B2Cl3I3 (P-6)

The starting structure is a calculated one from the Open Quantum Materials Database.

The geometry is from HSE06+D3 (VASP, 520 eV cutoff) under symmetry constraints. Single-point runs followed with the hybrid DD-PBE0 (VASP). Values from r2SCAN+D3(BJ) (our DFT code) and rVV10 (Quantum ESPRESSO) follow a separate relaxation.

Computing times, on virtual CPUs of a shared AMD EPYC server
Method | k-points | One run
HSE06+D3 (VASP) | 3×3×3 | not given
rVV10 (Quantum ESPRESSO) | 5×5×4 | 2 min on 1 CPU
r2SCAN+D3(BJ) (our DFT code) | 5×5×4 | not given
r2SCAN+D3(BJ) (GPAW) | 5×5×4 | not given
DD-PBE0 (VASP) | 3×3×2 | not given
HSE06+BSE (VASP) | 4×4×4 | not given
One run is the wall time to compute the 8-atom cell from scratch, at fixed geometry with those k-points, plus any analysis of its bands, orbitals and charges, which differs between methods. One run of DD-PBE0 (VASP) leaves out the run for its permittivity. Semilocal runs correct the energies, forces and stresses of HSE06+D3 (VASP) for a coarse k-mesh, and a single run's time leaves them out. The time of a method with +BSE in its name includes its semilocal bands and screening, but not the run whose gap it borrows.

Spin-orbit coupling is left out of the properties listed below, though the crystal holds I. The formation energy's elemental references include the I2 molecule. HSE06+D3 (VASP): In tests on layered crystals, this functional mostly had a layer's own lattice within 1%, but put the layers 2 to 3% too far apart. DD-PBE0 is a dielectric-dependent global hybrid on PBE, whose share of exact exchange is 1/ε∞. By the cell's electronic permittivity in r2SCAN, 1/ε∞ is 38.2%. The HSE06+D3 k-mesh is coarse, which can put its gap about 0.05 eV off.

{"space_group": "P-6 (No. 174)", "abc_angstrom": [7.13, 7.13, 7.147], "angles": [90, 90, 120], "sites": [["B", "1e", 0.6667, 0.3333, 0], ["B", "1b", 0, 0, 0.5], ["Cl", "3k", 0.2311, 0.2538, 0.5], ["I", "3j", 0.3878, 0.0228, 0]]}

At 0 K, HSE06+D3 finds no imaginary vibration at the zone centre.

Property | Method and value
Band gap (eV) | HSE06+D3 gives 3.71, r2SCAN+D3(BJ) gives 2.93, DD-PBE0 gives 5.40, rVV10 gives 2.45
Formation energy (eV/atom) | r2SCAN+D3(BJ) gives −0.741, rVV10 gives −0.734
Volume per atom (Å³) | HSE06+D3 gives 39.33, r2SCAN+D3(BJ) gives 35.29, rVV10 gives 33.40
Bulk modulus (GPa) | rVV10 gives 8
Harmonic-mean electron mass (m_e) | r2SCAN+D3(BJ) gives 1.938, rVV10 gives 2.045
Shear modulus (GPa) | rVV10 gives 4
Highest TO phonon at Γ (cm⁻¹) | HSE06+D3 gives 952, r2SCAN+D3(BJ) gives 928, rVV10 gives 883

In HSE06+D3 the gap is indirect; the valence edge is mainly I p. Excitons were added by the Bethe-Salpeter equation (HSE06+BSE, in VASP), on r2SCAN bands moved rigidly to the gap of HSE06+D3. In tests, such excitons' binding energies lay 10 to 90% above those of published calculations. The ions are held still. In a polar crystal their screening weakens the real binding, at times severalfold if it is well under 1 eV. HSE06's gap is often 1 to 3 eV too narrow in a wide-gap crystal, and about 1 eV in a thin film, which puts the excitons too low by as much, and an index up to 15% too high. In HSE06+BSE, the lowest direct exciton's binding energy is 2.48 eV and the lowest bright exciton's energy is 2.65 eV. The binding energy counts from the smallest direct gap, and that exciton is dark or weak.